Relaxed structures: CdZn5SSe5

One point defect at a time was put into CdZn5SSe5: Zn vacancy (site 5 of 5); Se vacancy (site 2 of 5); Se vacancy (site 5 of 5). The perfect cell has 36 atoms. Its lattice was held, and the atoms relaxed.

CdZn5SSe5 (P3m1), relaxed in r2SCAN+D3(BJ):
{"group": "P3m1", "cell": {"a": 3.999, "c": 19.758}, "sites": [["Cd", "1a", 0, 0, 0.8301], ["S", "1b", "1/3", "2/3", 0.7816], ["Se", "1a", 0, 0, 0.2932], ["Se", "1a", 0, 0, 0.623], ["Se", "1a", 0, 0, 0.9633], ["Se", "1b", "1/3", "2/3", 0.1283], ["Se", "1b", "1/3", "2/3", 0.4581], ["Zn", "1a", 0, 0, 0.1696], ["Zn", "1a", 0, 0, 0.4994], ["Zn", "1b", "1/3", "2/3", 0.0047], ["Zn", "1b", "1/3", "2/3", 0.3345], ["Zn", "1b", "1/3", "2/3", 0.6643]]}

A neutral Zn vacancy (site 5 of 5) in CdZn5SSe5 (P3m1), 36-atom cell, spin-polarized, relaxed in r2SCAN:
{"group": "P31m", "cell": {"a": 6.967, "c": 19.855}, "sites": [["Cd", "3c", 0, 0.3212, 0.1733], ["S", "1a", 0, 0, 0.2261], ["S", "2b", "1/3", "2/3", 0.2181], ["Se", "1a", 0, 0, 0.5406], ["Se", "1a", 0, 0, 0.8717], ["Se", "2b", "1/3", "2/3", 0.5406], ["Se", "2b", "1/3", "2/3", 0.8722], ["Se", "3c", 0, 0.3277, 0.375], ["Se", "3c", 0, 0.3328, 0.0379], ["Se", "3c", 0, 0.3334, 0.7063], ["Zn", "1a", 0, 0, 0.6641], ["Zn", "1a", 0, 0, 0.9964], ["Zn", "2b", "1/3", "2/3", 0.3358], ["Zn", "2b", "1/3", "2/3", 0.6645], ["Zn", "2b", "1/3", "2/3", 0.9972], ["Zn", "3c", 0, 0.3336, 0.8307], ["Zn", "3c", 0, 0.334, 0.4965]]}

A neutral Zn vacancy (site 5 of 5) in CdZn5SSe5 (P3m1), 36-atom cell, spin-polarized, relaxed in PBEsol:
{"group": "P31m", "cell": {"a": 6.924, "c": 19.723}, "sites": [["Cd", "3c", 0, 0.319, 0.1739], ["S", "1a", 0, 0, 0.2288], ["S", "2b", "1/3", "2/3", 0.2179], ["Se", "1a", 0, 0, 0.5403], ["Se", "1a", 0, 0, 0.8719], ["Se", "2b", "1/3", "2/3", 0.5398], ["Se", "2b", "1/3", "2/3", 0.8727], ["Se", "3c", 0, 0.3219, 0.3737], ["Se", "3c", 0, 0.3325, 0.0387], ["Se", "3c", 0, 0.3336, 0.7062], ["Zn", "1a", 0, 0, 0.6641], ["Zn", "1a", 0, 0, 0.9967], ["Zn", "2b", "1/3", "2/3", 0.336], ["Zn", "2b", "1/3", "2/3", 0.6639], ["Zn", "2b", "1/3", "2/3", 0.9979], ["Zn", "3c", 0, 0.3336, 0.4955], ["Zn", "3c", 0, 0.3339, 0.8308]]}

A neutral Zn vacancy (site 5 of 5) in CdZn5SSe5 (P3m1), 36-atom cell, spin-polarized, relaxed in r2SCAN+D3(BJ):
{"group": "P31m", "cell": {"a": 6.926, "c": 19.758}, "sites": [["Cd", "3c", 0, 0.3195, 0.1735], ["S", "1a", 0, 0, 0.2283], ["S", "2b", "1/3", "2/3", 0.2182], ["Se", "1a", 0, 0, 0.5407], ["Se", "1a", 0, 0, 0.8716], ["Se", "2b", "1/3", "2/3", 0.5402], ["Se", "2b", "1/3", "2/3", 0.8725], ["Se", "3c", 0, 0.3237, 0.3743], ["Se", "3c", 0, 0.3324, 0.0383], ["Se", "3c", 0, 0.3336, 0.7063], ["Zn", "1a", 0, 0, 0.6642], ["Zn", "1a", 0, 0, 0.9962], ["Zn", "2b", "1/3", "2/3", 0.336], ["Zn", "2b", "1/3", "2/3", 0.664], ["Zn", "2b", "1/3", "2/3", 0.9975], ["Zn", "3c", 0, 0.3334, 0.496], ["Zn", "3c", 0, 0.3339, 0.8306]]}

A neutral Se vacancy (site 2 of 5) in CdZn5SSe5 (P3m1), 36-atom cell, relaxed in r2SCAN:
35
Lattice="6.0333 -3.4833 0 -6.0333 -3.4833 0 0 0 -19.855" pbc="T T T"
Zn -1.989 -5.73 -19.67
Zn 1.962 -5.73 -19.67
Zn -0.013 -2.171 -19.6
Se -1.969 -5.694 -17.195
Se 1.942 -5.694 -17.195
Se -0.013 -2.035 -17.112
Zn -2 -3.332 -16.484
Zn 1.973 -3.332 -16.484
Zn -0.013 -6.655 -15.888
Se -2.127 -3.517 -14.036
Se 2.1 -3.517 -14.036
Zn -1.526 -5.92 -13.507
Zn 1.499 -5.92 -13.507
Zn -0.013 -2.793 -13.118
Se -4.092 -2.437 -10.956
Se 4.065 -2.437 -10.956
Se -0.013 -2.384 -10.759
Zn -2.069 -3.607 -10.07
Zn 2.042 -3.607 -10.07
Zn -0.013 -0.007 -9.934
Se -2.04 -3.541 -7.575
Se 2.014 -3.541 -7.575
Se -0.013 -0.043 -7.485
Zn -4.016 -2.357 -6.671
Zn -0.013 -2.397 -6.712
Zn 3.989 -2.357 -6.671
S -0.013 -2.35 -4.358
S 2.019 -5.793 -4.325
S 3.988 -2.31 -4.325
Cd -0.013 -0.009 -3.407
Cd -2.016 -3.475 -3.296
Cd 1.989 -3.475 -3.296
Se -0.013 -6.88 -0.729
Se -2.012 -3.383 -0.62
Se 1.985 -3.383 -0.62

A neutral Se vacancy (site 2 of 5) in CdZn5SSe5 (P3m1), 36-atom cell, relaxed in PBEsol:
35
Lattice="5.9959 -3.4618 0 -5.9959 -3.4618 0 0 0 -19.7227" pbc="T T T"
Zn -1.974 -5.701 -19.54
Zn 1.947 -5.701 -19.54
Zn -0.013 -2.158 -19.468
Se -1.951 -5.66 -17.076
Se 1.924 -5.66 -17.076
Se -0.013 -2.008 -16.991
Zn -1.987 -3.308 -16.375
Zn 1.96 -3.308 -16.375
Zn -0.013 -6.614 -15.764
Se -2.128 -3.501 -13.942
Se 2.101 -3.501 -13.942
Zn -1.503 -5.888 -13.43
Zn 1.476 -5.888 -13.43
Zn -0.013 -2.773 -13.037
Se -4.068 -2.425 -10.896
Se 4.041 -2.425 -10.896
Se -0.013 -2.365 -10.683
Zn -2.057 -3.588 -10.013
Zn 2.03 -3.588 -10.013
Zn 5.983 -3.466 -9.864
Se -2.029 -3.517 -7.527
Se 2.002 -3.517 -7.527
Se -0.013 -0.04 -7.427
Zn -0.013 -2.383 -6.666
Zn -3.989 -2.339 -6.62
Zn 3.963 -2.339 -6.62
S 2.008 -5.753 -4.286
S -0.013 -2.335 -4.323
S 3.961 -2.291 -4.286
Cd 5.983 -3.469 -3.39
Cd -2.002 -3.449 -3.27
Cd 1.976 -3.449 -3.27
Se -0.013 -6.843 -0.733
Se -1.999 -3.366 -0.614
Se 1.972 -3.366 -0.614

A neutral Se vacancy (site 2 of 5) in CdZn5SSe5 (P3m1), 36-atom cell, relaxed in r2SCAN+D3(BJ):
35
Lattice="5.9985 -3.4632 0 -5.9985 -3.4632 0 0 0 -19.7584" pbc="T T T"
Zn -1.973 -5.7 -19.568
Zn 1.947 -5.7 -19.568
Zn -0.013 -2.154 -19.494
Se -1.949 -5.667 -17.106
Se 1.922 -5.667 -17.106
Se -0.013 -2.017 -17.018
Zn -1.992 -3.314 -16.403
Zn 1.965 -3.314 -16.403
Zn -0.013 -6.627 -15.781
Se -2.12 -3.501 -13.966
Se 2.094 -3.501 -13.966
Zn -1.509 -5.9 -13.446
Zn 1.482 -5.9 -13.446
Zn -0.013 -2.75 -13.069
Se -4.071 -2.422 -10.913
Se 4.044 -2.422 -10.913
Se -0.013 -2.36 -10.714
Zn -2.058 -3.583 -10.033
Zn 2.031 -3.583 -10.033
Zn 5.985 -3.467 -9.881
Se -2.029 -3.519 -7.549
Se 2.002 -3.519 -7.549
Se -0.013 -0.04 -7.446
Zn -0.013 -2.386 -6.685
Zn -3.99 -2.34 -6.64
Zn 3.963 -2.34 -6.64
S 2.011 -5.757 -4.305
S -0.013 -2.341 -4.341
S 3.961 -2.294 -4.305
Cd -0.013 -0.011 -3.396
Cd -2.003 -3.455 -3.268
Cd 1.976 -3.455 -3.268
Se -0.013 -6.842 -0.732
Se -2 -3.363 -0.608
Se 1.973 -3.363 -0.608

A neutral Se vacancy (site 5 of 5) in CdZn5SSe5 (P3m1), 36-atom cell, relaxed in r2SCAN:
35
Lattice="6.0333 -3.4833 0 -6.0333 -3.4833 0 0 0 -19.855" pbc="T T T"
Zn 2.425 -5.563 -19.709
Se -1.9 -5.787 -17.515
Se 0.069 -2.23 -17.515
Se 2.064 -5.772 -17.349
Zn -1.897 -3.458 -16.619
Zn 2.087 -3.392 -16.619
Zn 0.01 -6.957 -16.516
Se 0.026 -6.948 -14.062
Se -1.968 -3.47 -14.131
Se 2.041 -3.448 -14.131
Zn 2.058 -5.775 -13.256
Zn -2 -5.777 -13.225
Zn 0.027 -2.322 -13.225
Se 2.009 -5.804 -10.774
Se -0.019 -2.348 -10.752
Se 3.987 -2.321 -10.752
Zn 6.016 -3.49 -9.953
Zn -2.041 -3.491 -9.855
Zn 1.987 -3.501 -9.855
Se 5.968 -3.518 -7.496
Se -2.09 -3.516 -7.37
Se 1.941 -3.53 -7.37
Zn 1.878 -5.879 -6.498
Zn 3.999 -2.391 -6.548
Zn -0.074 -2.303 -6.548
S 1.691 -5.987 -4.152
S 4.058 -2.467 -4.206
S -0.111 -2.214 -4.206
Cd 1.899 -3.571 -3.556
Cd -2.146 -3.532 -3.556
Cd 5.773 -3.63 -2.52
Se -1.945 -3.52 -0.838
Se 2.01 -3.403 -0.838
Zn 4.258 -2.512 -0.195
Zn -0.049 -2.018 -0.195

A neutral Se vacancy (site 5 of 5) in CdZn5SSe5 (P3m1), 36-atom cell, relaxed in PBEsol:
35
Lattice="5.9959 -3.4618 0 -5.9959 -3.4618 0 0 0 -19.7227" pbc="T T T"
Zn 2.401 -5.534 -19.591
Se -1.887 -5.754 -17.414
Se 0.067 -2.214 -17.414
Se 2.045 -5.74 -17.235
Zn -1.885 -3.437 -16.525
Zn 2.074 -3.371 -16.525
Zn 0.006 -6.917 -16.406
Se 0.024 -6.906 -13.964
Se -1.957 -3.45 -14.045
Se 2.027 -3.427 -14.045
Zn 2.047 -5.738 -13.174
Zn -1.992 -5.741 -13.139
Zn 0.025 -2.311 -13.139
Se 1.999 -5.766 -10.702
Se -0.019 -2.335 -10.677
Se 3.961 -2.305 -10.677
Zn 5.98 -3.467 -9.889
Zn -2.028 -3.468 -9.783
Zn 1.976 -3.479 -9.783
Se 5.935 -3.494 -7.441
Se -2.074 -3.492 -7.309
Se 1.932 -3.508 -7.309
Zn 3.978 -2.374 -6.495
Zn -0.07 -2.287 -6.495
Zn 1.87 -5.841 -6.442
S 4.033 -2.451 -4.163
S -0.109 -2.2 -4.163
S 1.674 -5.954 -4.107
Cd 1.888 -3.552 -3.517
Cd -2.135 -3.508 -3.517
Cd 5.734 -3.61 -2.512
Se -1.923 -3.508 -0.836
Se 1.993 -3.368 -0.836
Zn 4.252 -2.522 -0.211
Zn -0.061 -1.975 -0.211

A neutral Se vacancy (site 5 of 5) in CdZn5SSe5 (P3m1), 36-atom cell, relaxed in r2SCAN+D3(BJ):
35
Lattice="5.9985 -3.4632 0 -5.9985 -3.4632 0 0 0 -19.7584" pbc="T T T"
Zn 2.383 -5.547 -19.631
Se -1.89 -5.758 -17.437
Se 0.064 -2.216 -17.437
Se 2.041 -5.745 -17.273
Zn -1.891 -3.44 -16.549
Zn 2.071 -3.376 -16.549
Zn 0.006 -6.92 -16.429
Se -1.96 -3.452 -14.07
Se 2.026 -3.43 -14.07
Se 0.023 -6.91 -13.989
Zn -1.994 -5.744 -13.162
Zn 2.047 -5.741 -13.194
Zn 0.025 -2.313 -13.162
Se 1.999 -5.769 -10.724
Se -0.02 -2.338 -10.7
Se 3.961 -2.307 -10.7
Zn 5.982 -3.47 -9.91
Zn -2.03 -3.47 -9.801
Zn 1.975 -3.481 -9.801
Se 5.936 -3.496 -7.464
Se -2.077 -3.494 -7.328
Se 1.931 -3.51 -7.328
Zn 1.867 -5.845 -6.459
Zn 3.98 -2.377 -6.512
Zn -0.071 -2.286 -6.512
S 4.047 -2.456 -4.18
S -0.106 -2.188 -4.18
S 1.677 -5.955 -4.122
Cd -2.128 -3.511 -3.53
Cd 1.891 -3.546 -3.53
Cd 5.756 -3.6 -2.496
Se -1.928 -3.506 -0.831
Se 1.996 -3.375 -0.831
Zn 4.259 -2.518 -0.199
Zn -0.054 -1.974 -0.199
